Relaxed structures: Mg2PAs3

In Mg2PAs3, a fraction x of the P atoms was replaced by V. Every composition used one cell of 12 atoms with 2 of these sites, and the atoms and the lattice relaxed.

Mg2PAs3 (Cmc21), relaxed in PBEsol (our DFT code):
{"group": "Cmc2_1", "cell": {"a": 12.444, "b": 7.17, "c": 6.504}, "sites": [["As", "4a", 0, 0.3466, 0.6165], ["As", "8b", 0.1522, 0.2031, 0.079], ["Mg", "8b", 0.1643, 0.1477, 0.4741], ["P", "4a", 0, 0.3523, 0.9835]]}

Mg2PAs3 (Cmc21), relaxed in PBEsol+U (VASP):
{"group": "Cmc2_1", "cell": {"a": 12.457, "b": 7.174, "c": 6.513}, "sites": [["As", "4a", 0, 0.3458, 0.6162], ["As", "8b", 0.1524, 0.2032, 0.0794], ["Mg", "8b", 0.1644, 0.1475, 0.474], ["P", "4a", 0, 0.3525, 0.9834]]}

Mg2PAs3 (Cmc21), relaxed in MS-PBEl (VASP):
{"group": "Cmc2_1", "cell": {"a": 12.551, "b": 7.216, "c": 6.598}, "sites": [["As", "4a", 0, 0.3483, 0.6194], ["As", "8b", 0.1516, 0.2009, 0.0791], ["Mg", "8b", 0.1647, 0.1505, 0.4722], ["P", "4a", 0, 0.3514, 0.9844]]}

Mg4VPAs6 (Cm), relaxed in PBEsol (our DFT code):
{"group": "Cm", "cell": {"a": 7.148, "b": 12.244, "c": 6.72, "beta": 90.84}, "sites": [["As", "2a", 0.1408, 0.5, 0.1151], ["As", "2a", 0.3568, 0, 0.649], ["As", "4b", 0.1856, 0.1551, 0.0863], ["As", "4b", 0.3168, 0.3513, 0.5686], ["Mg", "4b", 0.1706, 0.1628, 0.4761], ["Mg", "4b", 0.3385, 0.3377, 0.9581], ["P", "2a", 0.3362, 0, 0.9949], ["V", "2a", 0.1432, 0.5, 0.4756]]}

Mg4VPAs6 (Cm), relaxed in PBEsol+U (VASP):
{"group": "Cm", "cell": {"a": 7.142, "b": 12.266, "c": 6.754, "beta": 91.0}, "sites": [["As", "2a", 0.1469, 0.5, 0.1108], ["As", "2a", 0.3504, 0, 0.6481], ["As", "4b", 0.191, 0.1552, 0.0873], ["As", "4b", 0.3119, 0.3494, 0.5728], ["Mg", "4b", 0.1642, 0.1623, 0.4738], ["Mg", "4b", 0.3438, 0.3368, 0.9593], ["P", "2a", 0.3403, 0, 0.9939], ["V", "2a", 0.1405, 0.5, 0.4733]]}

Mg4VPAs6 (Cm), relaxed in MS-PBEl (VASP):
{"group": "Cm", "cell": {"a": 7.224, "b": 12.376, "c": 6.793, "beta": 90.92}, "sites": [["As", "2a", 0.142, 0.5, 0.1126], ["As", "2a", 0.3539, 0, 0.6476], ["As", "4b", 0.1885, 0.154, 0.0855], ["As", "4b", 0.3144, 0.3506, 0.572], ["Mg", "4b", 0.1668, 0.1628, 0.4736], ["Mg", "4b", 0.3405, 0.3369, 0.9611], ["P", "2a", 0.339, 0, 0.9916], ["V", "2a", 0.1446, 0.5, 0.4765]]}

Mg4VPAs6 (Cm), relaxed in HSE06 (VASP):
{"group": "Cm", "cell": {"a": 7.159, "b": 12.262, "c": 6.726, "beta": 91.03}, "sites": [["As", "2a", 0.1437, 0.5, 0.1126], ["As", "2a", 0.3538, 0, 0.6472], ["As", "4b", 0.1899, 0.1543, 0.0854], ["As", "4b", 0.3122, 0.351, 0.5717], ["Mg", "4b", 0.1652, 0.1625, 0.4733], ["Mg", "4b", 0.342, 0.3369, 0.9618], ["P", "2a", 0.34, 0, 0.9922], ["V", "2a", 0.144, 0.5, 0.4763]]}

Mg2VAs3 (Cmc21), relaxed in PBEsol (our DFT code):
{"group": "Cmc2_1", "cell": {"a": 12.367, "b": 7.224, "c": 6.621}, "sites": [["As", "4a", 0, 0.3621, 0.36], ["As", "8b", 0.1518, 0.1662, 0.932], ["Mg", "8b", 0.1627, 0.1844, 0.5329], ["V", "4a", 0, 0.337, 0.0039]]}

Mg2VAs3 (Cmc21), relaxed in HSE06 (VASP):
{"group": "Cmc2_1", "cell": {"a": 12.246, "b": 7.237, "c": 6.733}, "sites": [["As", "4a", 0, 0.3579, 0.3633], ["As", "8b", 0.1524, 0.1766, 0.9263], ["Mg", "8b", 0.1616, 0.1718, 0.5339], ["V", "4a", 0, 0.3416, 0.0099]]}
